Relaxed structures: NaLiBa2H6

One point defect at a time was put into NaLiBa2H6: Na-on-Li antisite; Ba-on-Li antisite; Na vacancy. The perfect cell has 40 atoms. Its lattice was held, and the atoms relaxed.

NaLiBa2H6 (P4/mmm), relaxed in r2SCAN (our DFT code):
{"group": "P4/mmm", "cell": {"a": 4.134, "c": 8.203}, "sites": [["Ba", "2h", 0.5, 0.5, 0.2566], ["H", "2e", 0, 0.5, 0.5], ["H", "2f", 0, 0.5, 0], ["H", "2g", 0, 0, 0.2677], ["Li", "1b", 0, 0, 0.5], ["Na", "1a", 0, 0, 0]]}

NaLiBa2H6 (P4/mmm), relaxed in PBEsol (our DFT code):
{"group": "P4/mmm", "cell": {"a": 4.076, "c": 8.096}, "sites": [["Ba", "2h", 0.5, 0.5, 0.2567], ["H", "2e", 0, 0.5, 0.5], ["H", "2f", 0, 0.5, 0], ["H", "2g", 0, 0, 0.2684], ["Li", "1b", 0, 0, 0.5], ["Na", "1a", 0, 0, 0]]}

NaLiBa2H6 (P4/mmm), relaxed in SG4 (VASP):
{"group": "P4/mmm", "cell": {"a": 4.073, "c": 8.09}, "sites": [["Ba", "2h", 0.5, 0.5, 0.2568], ["H", "2e", 0, 0.5, 0.5], ["H", "2f", 0, 0.5, 0], ["H", "2g", 0, 0, 0.2685], ["Li", "1b", 0, 0, 0.5], ["Na", "1a", 0, 0, 0]]}

A neutral Na-on-Li antisite in NaLiBa2H6 (P4/mmm), 40-atom cell, relaxed in r2SCAN (our DFT code):
{"group": "I4/mmm", "cell": {"a": 8.268, "c": 16.406}, "sites": [["Ba", "16m", 0.2478, 0.2478, 0.3775], ["H", "4e", 0, 0, 0.125], ["H", "4e", 0, 0, 0.3845], ["H", "8g", 0, 0.5, 0.1169], ["H", "8i", 0, 0.2636, 0], ["H", "8j", 0, 0.2481, 0.5], ["H", "16n", 0, 0.2502, 0.2532], ["Li", "2b", 0, 0, 0.5], ["Li", "4c", 0, 0.5, 0], ["Na", "2a", 0, 0, 0], ["Na", "4d", 0, 0.5, 0.25], ["Na", "4e", 0, 0, 0.2522]]}

A neutral Na-on-Li antisite in NaLiBa2H6 (P4/mmm), 40-atom cell, relaxed in PBEsol (our DFT code):
{"group": "I4/mmm", "cell": {"a": 8.152, "c": 16.191}, "sites": [["Ba", "16m", 0.248, 0.248, 0.3776], ["H", "4e", 0, 0, 0.1251], ["H", "4e", 0, 0, 0.385], ["H", "8g", 0, 0.5, 0.1165], ["H", "8i", 0, 0.2649, 0], ["H", "8j", 0, 0.2483, 0.5], ["H", "16n", 0, 0.2502, 0.2531], ["Li", "2b", 0, 0, 0.5], ["Li", "4c", 0, 0.5, 0], ["Na", "2a", 0, 0, 0], ["Na", "4d", 0, 0.5, 0.25], ["Na", "4e", 0, 0, 0.2525]]}

A neutral Ba-on-Li antisite in NaLiBa2H6 (P4/mmm), 40-atom cell, spin-polarized, relaxed in r2SCAN (our DFT code):
40
Lattice="0 8.2679 0 -8.2679 0 0 4.1339 4.1339 8.203" pbc="T T T"
Na -0.05 0.022 0.011
H -2.057 4.122 0.047
Na -8.242 4.155 0.015
H -4.206 6.211 0.045
H -4.232 2.092 0.07
H -8.212 6.223 0.052
Na -4.228 8.285 0.07
H -6.392 8.299 0.989
H -1.186 8.271 1.741
Ba -2.235 2.175 2.048
Ba -2.153 6.063 2.031
Ba -6.087 2.361 2.093
H -4.161 4.148 2.148
Ba -5.979 5.997 2.137
H 0.107 4.167 2.21
H -3.932 8.233 2.206
Ba 0.312 8.347 3.529
H -2.096 4.106 4.024
H -4.127 2.124 4.098
H -3.966 6.089 4.106
H -5.776 7.678 4.096
Li -4.07 8.246 4.079
Li -4.036 4.14 4.188
H -6.099 4.169 4.213
Li -0.102 4.16 4.161
H -0.083 6.027 4.2
H -0.035 2.333 4.288
H -2.134 8.345 4.291
H -4.156 8.304 6.032
H 0.118 8.297 6.016
H -3.929 4.131 6.062
H -0.342 4.183 6.105
Ba 2.157 6.181 6.135
Ba -2.078 6.268 6.068
Ba -2.092 10.33 6.085
Ba 2.143 10.386 6.132
H 1.982 4.124 7.696
H -2.034 8.318 8.121
Na 0.022 8.284 8.093
H -4.051 6.221 8.167

A neutral Ba-on-Li antisite in NaLiBa2H6 (P4/mmm), 40-atom cell, spin-polarized, relaxed in PBEsol (our DFT code):
40
Lattice="0 8.152 0 -8.152 0 0 4.076 4.076 8.0955" pbc="T T T"
Na -0.046 0.011 0.011
H -4.168 2.061 0.039
Na -8.124 4.087 0.016
H -2.026 4.058 0.011
H -4.178 6.119 0.043
H -8.077 6.128 0.108
Na -4.165 8.163 0.065
H -6.302 8.176 1.007
H -1.247 8.16 1.706
Ba -2.193 2.174 2.03
Ba -5.973 2.318 2.039
Ba -2.14 5.975 1.987
H -4.101 4.094 2.132
Ba -5.922 5.918 2.129
H 0.08 4.07 2.192
H -3.906 8.151 2.181
Ba 0.284 8.243 3.442
H -4.068 2.091 4.05
H -2.06 4.074 4.013
Li -3.991 8.149 4.026
H -6.03 4.076 4.145
Li -4 4.08 4.128
Li -0.062 4.097 4.098
H -0.023 5.948 4.134
H -3.962 6.026 4.06
H -5.695 7.717 4.111
H -2.095 8.222 4.208
H -0.027 2.289 4.267
H -4.041 8.191 5.948
H 0.059 8.181 5.89
H -3.909 4.072 5.97
H -0.258 4.131 5.998
Ba 2.116 6.068 6.046
Ba -2.041 6.175 5.967
Ba -2.055 10.184 6.012
Ba 2.11 10.206 6.023
H 1.962 4.006 7.601
Na 0.023 8.17 7.966
H -3.953 6.122 8.077
H -2.001 8.19 8.087

A neutral Na vacancy in NaLiBa2H6 (P4/mmm), 40-atom cell, relaxed in r2SCAN (our DFT code):
{"group": "I4/mmm", "cell": {"a": 8.268, "c": 16.406}, "sites": [["Ba", "16m", 0.2425, 0.2425, 0.125], ["H", "4e", 0, 0, 0.1394], ["H", "4e", 0, 0, 0.3668], ["H", "8g", 0, 0.5, 0.1338], ["H", "8i", 0, 0.2442, 0], ["H", "8j", 0, 0.2505, 0.5], ["H", "16n", 0, 0.2512, 0.2504], ["Li", "4d", 0, 0.5, 0.25], ["Li", "4e", 0, 0, 0.2534], ["Na", "2b", 0, 0, 0.5], ["Na", "4c", 0, 0.5, 0]]}

A neutral Na vacancy in NaLiBa2H6 (P4/mmm), 40-atom cell, relaxed in PBEsol (our DFT code):
{"group": "I4/mmm", "cell": {"a": 8.152, "c": 16.191}, "sites": [["Ba", "16m", 0.2428, 0.2428, 0.1251], ["H", "4e", 0, 0, 0.1379], ["H", "4e", 0, 0, 0.3664], ["H", "8g", 0, 0.5, 0.1342], ["H", "8i", 0, 0.2403, 0], ["H", "8j", 0, 0.2506, 0.5], ["H", "16n", 0, 0.2509, 0.2503], ["Li", "4d", 0, 0.5, 0.25], ["Li", "4e", 0, 0, 0.2529], ["Na", "2b", 0, 0, 0.5], ["Na", "4c", 0, 0.5, 0]]}

A neutral Na vacancy in NaLiBa2H6 (P4/mmm), 40-atom cell, relaxed in SG4 (VASP):
{"group": "I4/mmm", "cell": {"a": 8.146, "c": 16.181}, "sites": [["Ba", "16m", 0.2429, 0.2429, 0.1253], ["H", "4e", 0, 0, 0.1376], ["H", "4e", 0, 0, 0.3664], ["H", "8g", 0, 0.5, 0.1342], ["H", "8i", 0, 0.2392, 0], ["H", "8j", 0, 0.2506, 0.5], ["H", "16n", 0, 0.2508, 0.2504], ["Li", "4d", 0, 0.5, 0.25], ["Li", "4e", 0, 0, 0.2528], ["Na", "2b", 0, 0, 0.5], ["Na", "4c", 0, 0.5, 0]]}
